MnPt4 (I4/m)

MnPt4 was built from RuPt4 (I4/m) by replacing Ru by Mn.

r2SCAN: meta-GGA DFT (our DFT code), gave the structure
HSE06: hybrid DFT (our DFT code), relaxed for itself
PBEsol: plane-wave DFT (our DFT code), relaxed for itself
SevenNet-l3i5: machine-learned potential, relaxed for itself

Computing times, on virtual CPUs of a shared AMD EPYC server
Method | k-points | One run
r2SCAN (our DFT code) | 11×11×11 | 2.9 min on 1 CPU
PBEsol (our DFT code) | 11×11×11 | 93 s on 1 CPU
r2SCAN+SOC (VASP) | 11×11×11 | not given
mBEEF (VASP) | 11×11×11 | not given
r2SCAN (our DFT code, second run) | 11×11×11 | 1.9 min on 1 CPU
HSE06 (our DFT code) | 9×9×9 | 2 min on 12 CPUs
SevenNet-l3i5 | n/a | under 1 s on 1 CPU
PBEsol+DMFT (w2dynamics) | 12×12×12 | not given
One run is the wall time to compute the 5-atom cell from scratch, at fixed geometry with those k-points, plus any analysis of its bands, orbitals and charges, which differs between methods. DMFT's k-points and times are for primitive cells, which can have fewer atoms, and one run covers its bands and all the iterations of its loop.

r2SCAN tends to overstate a metal's moments. The formation energy's elemental references include antiferromagnetic fcc Mn. HSE06 tends to make a metal's bands too wide and its moments too large, so a GGA is often nearer to measurement. The density of states is a broadened average over interpolated bands, and can be 20% or more from the value at the Fermi level itself. Bulk MnPt4 was computed with parallel spins. At its relaxed geometry under PBEsol, the lower of two antiparallel starts ends about 120 meV per magnetic atom lower, so the moment, gap and stability given are not the ground state's. That test may not hold for r2SCAN, which finds much larger moments.

The crystal is tetragonal (I4/m). Its primitive cell in POSCAR format:
MnPt4
1.0
-3.0977 3.0977 1.978
3.0977 -3.0977 1.978
3.0977 3.0977 -1.978
Mn Pt
1 4
Direct
0 0 0
0.1993 0.396 0.5953
0.8007 0.604 0.4047
0.604 0.1993 0.8033
0.396 0.8007 0.1967

At 0 K, r2SCAN finds no imaginary vibration at the zone centre.

Property | r2SCAN | HSE06 | PBEsol | SevenNet-l3i5
Formation energy (eV/atom) | −0.344 | −0.424 | −0.173 | −0.256
Spin moment per atom (μB) | 1.09 | 1.17 | 0.83 | n/a
Volume per atom (Å³) | 15.18 | 15.24 | 14.71 | 15.05
Bulk modulus (GPa) | n/a | 221 | 240 | 213
Density of states at E_F (states/eV per atom) | 0.88 | 0.42 | 1.31 | n/a
Shear modulus (GPa) | n/a | 81 | 78 | 73
Debye temperature from elasticity (K) | n/a | 284 | 279 | 270

It has no band gap in r2SCAN, and the states at the Fermi level are mainly Pt d. It has none in HSE06 either. Dynamical mean-field theory (PBEsol+DMFT in w2dynamics; U = 6 eV and J = 0.76 eV on Mn d) describes the paramagnet at 600 K. Such results depend on U and J. The paramagnet is a metal whose carriers scatter off the localised d electrons of Mn, so no mass enhancement is given. It has unscreened d moments of up to 3.9 μB.